Ca2La4Sn2PN (I4/mmm)

Ca2La4Sn2PN was derived from CaLa2SnN (P4/mmm) by replacing 50% of the N by C in an ordered pattern, then replacing C by P.

Structure relaxed by r2SCAN in our DFT code. Relaxed separately: the hybrid HSE06 (our DFT code) and PBEsol (our DFT code).

Computing times, on virtual CPUs of a shared AMD EPYC server
Method | k-points | One run
r2SCAN (our DFT code) | 6×6×6 | 75 s on 1 CPU
PBEsol (our DFT code) | 6×6×6 | 46 s on 1 CPU
r2SCAN (our DFT code, second run) | 6×6×6 | 54 s on 1 CPU
MS0 (VASP) | 6×6×6 | not given
HSE06 (our DFT code) | 6×6×6 | 61 s on 8 CPUs
One run is the wall time to compute the 10-atom cell from scratch, at fixed geometry with those k-points, plus any analysis of its bands, orbitals and charges, which differs between methods.

A machine-learned potential finds that this structure, once disturbed, distorts and gains at least 11 meV per atom. The formation energy's elemental references include orthorhombic P. HSE06 tends to make a metal's bands too wide and its moments too large, so a GGA is often nearer to measurement. The density of states is a broadened average over interpolated bands, and can be 20% or more from the value at the Fermi level itself.

Property | r2SCAN | HSE06 | PBEsol
Formation energy (eV/atom) | −1.053 | −0.995 | −0.935
Volume per atom (Å³) | 29.21 | 29.11 | 28.13
Density of states at E_F (states/eV per atom) | 0.55 | 0.43 | 0.58
Highest phonon at Γ (cm⁻¹) | 354 | 355 | 362

It has no band gap in r2SCAN, and the states at the Fermi level are mainly La d. It has none in HSE06 either.

At 0 K, r2SCAN finds it unstable, with imaginary vibration at the zone centre (down to 27i cm⁻¹).

The crystal is tetragonal (I4/mmm). Its primitive cell in JSON:
{"lattice_angstrom": [[5.342, 0.0, 5.1176], [0.0, 5.342, 5.1176], [0.0, -5.342, 5.1176]], "species": ["P", "N", "Ca", "Ca", "Sn", "Sn", "La", "La", "La", "La"], "fractional": [[0.0, 0.25, 0.25], [0.0, 0.75, 0.75], [0.0, 0.9873, 0.9873], [0.0, 0.5127, 0.5127], [0.5, 0.0, 0.5], [0.5, 0.5, 0.0], [0.0, 0.5123, 0.9877], [0.0, 0.9877, 0.5123], [0.5245, 0.9877, 0.9877], [0.4755, 0.5123, 0.5123]]}